Magnetic moments of CsMnZrF7 (Cmcm)

The starting structure is that of RbMnZrF7 (Cmcm), with Rb replaced by Cs.

VASP relaxed the atoms and the lattice in PBE+U, with PBE PAW potentials (F, Mn_pv, Zr_sv, Cs_sv), a 520 eV cutoff, Gaussian smearing of 0.05 eV, U = 3.9 eV on Mn d and 4×4×3 k-points along the computed cell's own vectors. r2SCAN was run once at that geometry, with no U, from the same starting spins. The spins are collinear and spin–orbit coupling is left out, so no moment has an orbital part. An atom's moment is the part within a sphere round it, so the atoms' moments needn't add up to the cell's. In a test, such moments on V to Ni lay typically 0.2 to 0.4 μB from measured ordered moments. In a test, a search of spin orders like the one below ended with antiparallel spins for three in four known antiferromagnets, and with parallel ones for seven in eight ferromagnets.

Computing times, on virtual CPUs of a shared server
Method | k-points | Work | Runs | Total CPU time
PBE+U (VASP) | 4×4×3 | 1 cell of 20 atoms, relaxed | 3 | 81 min
r2SCAN (VASP) | 4×4×3 | 1 cell of 20 atoms, fixed geometry | 1 | 74 min
A total includes any relaxation, mostly from another method's geometry, and further runs for band edges, spin states, other properties or references, whose cells and meshes can differ.

The PBE+U formation energy is against the pure elements, each relaxed by the same method but with no U on Mn. It includes the fitted corrections of Wang et al. (2021) that the Materials Project uses: −0.462 eV for each F and −1.668 eV for each Mn. In a test on known compounds, such values lay typically 0.05 eV per atom from measured enthalpies, and over 0.18 in one case of ten. It doesn't show whether the crystal is stable against other compounds.

The crystal is orthorhombic, Cmcm (No. 63), with a = 6.744 Å, b = 11.494 Å, c = 8.489 Å. These and the sites are of the conventional cell, and the computed one has 20 atoms.

Element | Site | Position | Spin moment in PBE+U (μB) | Spin moment in r2SCAN (μB)
F | 8g | 0.3000, 0.1445, 1/4 | 0.01 | 0.01
F | 8g | 0.1832, 0.3411, 1/4 | 0.01 | 0.02
F | 8f | 0, 0.1939, 0.0082 | 0.01 | 0.02
F | 4c | 0, 0.0077, 1/4 | 0.01 | 0.02
Mn | 4c | 0, 0.1886, 3/4 | 4.70 | 4.65
Zr | 4c | 0, 0.1887, 1/4 | 0.02 | 0.02
Cs | 4b | 0, 1/2, 0 | 0.00 | 0.00

Property | Method and value
Net spin moment of the 20-atom cell | PBE+U gives 10.00 μB, r2SCAN gives 10.00 μB
Formation energy | PBE+U gives −3.617 eV/atom
Volume | PBE+U gives 16.45 Å³ per atom

In PBE+U the state given has parallel spins, and a gap at the computed k-points. Its spins started with sizes of 5 μB on Mn. The crystal was first relaxed from a start with parallel spins, and one other pattern of signs was then tried at that geometry. The first state is the one given. The other had antiparallel spins that cancel, and lay within 1 meV per atom of Mn of it, above or below. So small a difference leaves the true order open. The relaxation kept the symmetry of the atoms and their starting spins. Any distortions of under 0.02 Å were then averaged out.